Trigonal NbVB from first principles

NbVB was modelled from NbVC (P3m1; itself made from Nb2C by substitution) by replacing C by B.

Structure relaxed by r2SCAN in our DFT code. Relaxed separately: PBEsol (our DFT code).

Computing times, on virtual CPUs of a shared Intel Xeon (Granite Rapids) server
Method | k-points | One run
r2SCAN (our DFT code) | 14×14×8 | 69 s on 1 CPU
r2SCAN (VASP) | 14×14×8 | not given
PBEsol (our DFT code) | 14×14×8 | 25 s on 1 CPU
SCAN (VASP) | 14×14×8 | not given
One run is the wall time to compute the 3-atom cell from scratch, at fixed geometry with those k-points, plus any analysis of its bands, orbitals and charges, which differs between methods.

The plasma energy is the unscreened one, from the bands' slopes on the Fermi surface, which was sampled on a fine grid of its own, and not on the k-mesh. It is not the plasmon's energy, which is shifted by transitions between bands. Among metals that have been measured, Drude fits to optical data mostly come within 10% of such values for simple and noble metals. They are up to about 40% lower for transition metals and their compounds, and lower still for strongly correlated ones. The mean over directions is a root mean square. The product ρλ of resistivity and mean free path follows from the Fermi surface alone, which was sampled on a fine grid of its own, and not on the k-mesh. It assumes one mean free path λ for all electrons, and gives neither ρ nor λ by itself. The smaller it is, the less resistivity a thin film's or wire's surfaces add. As a guide to real films it is rough: among metals that have been measured, fits to resistivity against thickness match it for some, and are larger for most, at times tenfold. The mean over directions is a harmonic one, and can be far from the value in any one direction: here the values in the basal plane and along c differ by a factor of up to 1.8.

data_NbVB
_symmetry_space_group_name_H-M 'P3m1'
_symmetry_Int_Tables_number 156
_cell_length_a 3.074
_cell_length_b 3.074
_cell_length_c 4.792
_cell_angle_alpha 90
_cell_angle_beta 90
_cell_angle_gamma 120
loop_
_atom_site_label
_atom_site_fract_x
_atom_site_fract_y
_atom_site_fract_z
B1 0 0 0.9824
V1 0.6667 0.3333 0.7439
Nb1 0.3333 0.6667 0.2737

At 0 K, PBEsol finds it unstable against strain.

Property | r2SCAN | PBEsol
Formation energy (eV/atom) | −0.244 | −0.199
Volume per atom (Å³) | 13.07 | 12.78
Drude plasma energy (mean over directions), in eV | 4.49 | 4.48
Resistivity times mean free path, ρλ (mean over directions), in 10⁻¹⁶ Ω m² | 9.5 | 9.0

It has no band gap in r2SCAN, and the states at the Fermi level are mainly V d and Nb d.